Relaxed structures: CdZnTiSe4

In strained CdZnTiSe4, one Cd atom in 5 was replaced by In, Sb or Hg. All runs used one cell of 35 atoms, in which the atoms and the lattice normal to the strained plane relaxed.

CdZnTiSe4 (I-4), under -3% of biaxial strain in the (001) plane, relaxed in PBEsol (VASP):
{"group": "I-4", "cell": {"a": 5.401, "c": 11.804}, "sites": [["Cd", "2c", 0, 0.5, 0.25], ["Se", "8g", 0.213, 0.278, 0.624], ["Ti", "2b", 0, 0, 0.5], ["Zn", "2a", 0, 0, 0]]}

In substituting for Cd in CdZnTiSe4 (I-4), under -3% of biaxial strain in the (001) plane, 1 in 5, spin-polarized, relaxed in PBEsol (VASP):
{"group": "I-4", "cell": {"a": 12.077, "c": 11.796}, "sites": [["Cd", "8g", 0.0992, 0.2004, 0.2509], ["In", "2d", 0, 0.5, 0.75], ["Se", "8g", 0.0285, 0.8469, 0.6258], ["Se", "8g", 0.0468, 0.3713, 0.3768], ["Se", "8g", 0.0555, 0.3291, 0.8721], ["Se", "8g", 0.0706, 0.8538, 0.1236], ["Se", "8g", 0.232, 0.2449, 0.6226], ["Ti", "2b", 0, 0, 0.5], ["Ti", "8g", 0.1006, 0.7007, 0.9995], ["Zn", "2a", 0, 0, 0], ["Zn", "8g", 0.0972, 0.7013, 0.5016]]}

Sb substituting for Cd in CdZnTiSe4 (I-4), under -3% of biaxial strain in the (001) plane, 1 in 5, spin-polarized, relaxed in PBEsol (VASP):
{"group": "I-4", "cell": {"a": 12.077, "c": 11.919}, "sites": [["Cd", "8g", 0.0994, 0.1995, 0.2496], ["Sb", "2d", 0, 0.5, 0.75], ["Se", "8g", 0.0296, 0.8467, 0.6238], ["Se", "8g", 0.0454, 0.37, 0.3744], ["Se", "8g", 0.0578, 0.3254, 0.8822], ["Se", "8g", 0.0709, 0.8558, 0.125], ["Se", "8g", 0.2298, 0.2495, 0.6238], ["Ti", "2b", 0, 0, 0.5], ["Ti", "8g", 0.1002, 0.7005, 0.0039], ["Zn", "2a", 0, 0, 0], ["Zn", "8g", 0.0982, 0.7057, 0.4954]]}

Hg substituting for Cd in CdZnTiSe4 (I-4), under -3% of biaxial strain in the (001) plane, 1 in 5, relaxed in PBEsol (VASP):
{"group": "I-4", "cell": {"a": 12.077, "c": 11.796}, "sites": [["Cd", "8g", 0.0997, 0.2004, 0.2509], ["Hg", "2d", 0, 0.5, 0.75], ["Se", "8g", 0.0296, 0.8461, 0.624], ["Se", "8g", 0.0457, 0.3707, 0.3768], ["Se", "8g", 0.0548, 0.3271, 0.8751], ["Se", "8g", 0.07, 0.8532, 0.1234], ["Se", "8g", 0.2297, 0.2461, 0.6249], ["Ti", "2b", 0, 0, 0.5], ["Ti", "8g", 0.0999, 0.6996, 0.9991], ["Zn", "2a", 0, 0, 0], ["Zn", "8g", 0.1008, 0.6999, 0.5003]]}
